Crystal record: VIrSi (F-43m)

This crystal was derived from VCoSi (F-43m; itself made from CoSi2 by substitution) by replacing Co by Ir.

Method
VASP relaxed the cell in r2SCAN, with PBE PAW potentials (Si, V_sv, Ir), a 500 eV cutoff, Gaussian smearing of 0.1 eV. That geometry also served for G0W0@PBE (VASP). A copy was also relaxed with PBEsol (GPAW) and the machine-learned potential PET-OMat-S.

Computing times, on virtual CPUs of a shared Intel Xeon server
Method | k-points | One run
r2SCAN (VASP) | 13×13×13 | not given
r2SCAN (GPAW) | 13×13×13 | 2.3 min on 2 CPUs
PBEsol (GPAW) | 13×13×13 | 66 s on 2 CPUs
rSCAN (VASP) | 13×13×13 | not given
HSE06 (Quantum ESPRESSO) | 7×7×7 | not given
G0W0@PBE (VASP) | 6×6×6 | not given
PET-OMat-S | n/a | under 1 s on 1 CPU
One run is the wall time to compute the 3-atom cell from scratch, at fixed geometry with those k-points, plus any analysis of its bands, orbitals and charges, which differs between methods.

The G0W0@PBE gap is rough, as its k-mesh is coarse. Spin-orbit coupling is left out of the properties listed below, though the crystal holds Ir.

Properties
Property | Method and value
Band gap (eV) | r2SCAN gives 0.48, G0W0@PBE gives 0.67, PBEsol gives 0.15
Formation energy (eV/atom) | r2SCAN gives −0.750, PBEsol gives −0.615, PET-OMat-S gives −0.603
Volume per atom (Å³) | r2SCAN gives 15.57, PBEsol gives 15.42, PET-OMat-S gives 15.84
Bulk modulus (GPa) | PBEsol gives 218, PET-OMat-S gives 176
Harmonic-mean electron mass (m_e) | r2SCAN gives 0.384
Shear modulus (GPa) | PBEsol gives 82, PET-OMat-S gives 73
Debye temperature from elasticity (K) | PBEsol gives 389, PET-OMat-S gives 368
Highest TO phonon at Γ (cm⁻¹) | PBEsol gives 318, PET-OMat-S gives 310

In r2SCAN the gap is indirect; the valence edge is mainly V d and Ir d; the conduction edge is mainly V d. The hybrid HSE06 in the program Quantum ESPRESSO disagrees on the band gap, giving 1.08 eV.

Stability
At 0 K, PBEsol finds no imaginary vibration at the zone centre.

Structure
The crystal is cubic (F-43m). Its primitive cell in fractional coordinates:
a, b, c = 4.042, 4.042, 4.042 Å; α, β, γ = 60°, 60°, 60°
Si 0.75 0.75 0.75
V 0.25 0.25 0.25
Ir 0 0 0